Relaxed structures: AgF2

Biaxial strain was applied to AgF2 in the (010) plane. Positive strain is tensile. The atoms and the rest of the lattice relaxed, so that the only stress is the imposed one.

AgF2 (Immm), relaxed in r2SCAN+D3(BJ) (VASP):
{"group": "Immm", "cell": {"a": 3.412, "b": 4.443, "c": 5.438}, "sites": [["Ag", "2a", 0, 0, 0], ["F", "4j", 0, 0.5, 0.269]]}

AgF2 (Immm), relaxed in vdW-DF-cx (SIESTA):
{"group": "Immm", "cell": {"a": 3.459, "b": 4.444, "c": 5.484}, "sites": [["Ag", "2a", 0, 0, 0], ["F", "4j", 0, 0.5, 0.265]]}

AgF2 (Immm), +1.5% biaxial strain in the (010) plane, relaxed in r2SCAN+D3(BJ) (VASP) (doubtful):
{"group": "Immm", "cell": {"a": 3.464, "b": 4.346, "c": 5.52}, "sites": [["Ag", "2a", 0, 0, 0], ["F", "4j", 0, 0.5, 0.2744]]}

AgF2 (Immm), +1.5% biaxial strain in the (010) plane, relaxed in rev-vdW-DF2 (VASP):
{"group": "Immm", "cell": {"a": 3.47, "b": 4.476, "c": 5.584}, "sites": [["Ag", "2a", 0, 0, 0], ["F", "4j", 0, 0.5, 0.275]]}

AgF2 (Immm), +1.5% biaxial strain in the (010) plane, relaxed in vdW-DF-cx (SIESTA):
{"group": "Immm", "cell": {"a": 3.511, "b": 4.336, "c": 5.566}, "sites": [["Ag", "2a", 0, 0, 0], ["F", "4j", 0, 0.5, 0.2701]]}

AgF2 (Immm), +3% biaxial strain in the (010) plane, relaxed in r2SCAN+D3(BJ) (VASP) (doubtful):
{"group": "Immm", "cell": {"a": 3.515, "b": 4.246, "c": 5.601}, "sites": [["Ag", "2a", 0, 0, 0], ["F", "4j", 0, 0.5, 0.2794]]}

AgF2 (Immm), +3% biaxial strain in the (010) plane, relaxed in rev-vdW-DF2 (VASP):
{"group": "Immm", "cell": {"a": 3.521, "b": 4.369, "c": 5.667}, "sites": [["Ag", "2a", 0, 0, 0], ["F", "4j", 0, 0.5, 0.28]]}

AgF2 (Immm), +3% biaxial strain in the (010) plane, relaxed in vdW-DF-cx (SIESTA):
{"group": "Immm", "cell": {"a": 3.563, "b": 4.238, "c": 5.649}, "sites": [["Ag", "2a", 0, 0, 0], ["F", "4j", 0, 0.5, 0.275]]}

AgF2 (Immm), +4.5% biaxial strain in the (010) plane, relaxed in r2SCAN+D3(BJ) (VASP) (doubtful):
{"group": "Immm", "cell": {"a": 3.566, "b": 4.143, "c": 5.683}, "sites": [["Ag", "2a", 0, 0, 0], ["F", "4j", 0, 0.5, 0.284]]}

AgF2 (Immm), +4.5% biaxial strain in the (010) plane, relaxed in rev-vdW-DF2 (VASP):
{"group": "Immm", "cell": {"a": 3.573, "b": 4.259, "c": 5.749}, "sites": [["Ag", "2a", 0, 0, 0], ["F", "4j", 0, 0.5, 0.2845]]}

AgF2 (Immm), +4.5% biaxial strain in the (010) plane, relaxed in vdW-DF-cx (SIESTA):
{"group": "Immm", "cell": {"a": 3.614, "b": 4.13, "c": 5.731}, "sites": [["Ag", "2a", 0, 0, 0], ["F", "4j", 0, 0.5, 0.2793]]}

AgF2 (Immm), +4.5% biaxial strain in the (010) plane, other dimensions held, relaxed in r2SCAN+D3(BJ) (VASP):
{"group": "Immm", "cell": {"a": 3.566, "b": 4.443, "c": 5.683}, "sites": [["Ag", "2a", 0, 0, 0], ["F", "4j", 0, 0.5, 0.284]]}

AgF2 (Immm), +4.5% biaxial strain in the (010) plane, other dimensions held, relaxed in rev-vdW-DF2 (VASP):
{"group": "Immm", "cell": {"a": 3.573, "b": 4.579, "c": 5.749}, "sites": [["Ag", "2a", 0, 0, 0], ["F", "4j", 0, 0.5, 0.2849]]}

AgF2 (Immm), +4.5% biaxial strain in the (010) plane, other dimensions held, relaxed in vdW-DF-cx (SIESTA):
{"group": "Immm", "cell": {"a": 3.614, "b": 4.444, "c": 5.731}, "sites": [["Ag", "2a", 0, 0, 0], ["F", "4j", 0, 0.5, 0.2801]]}
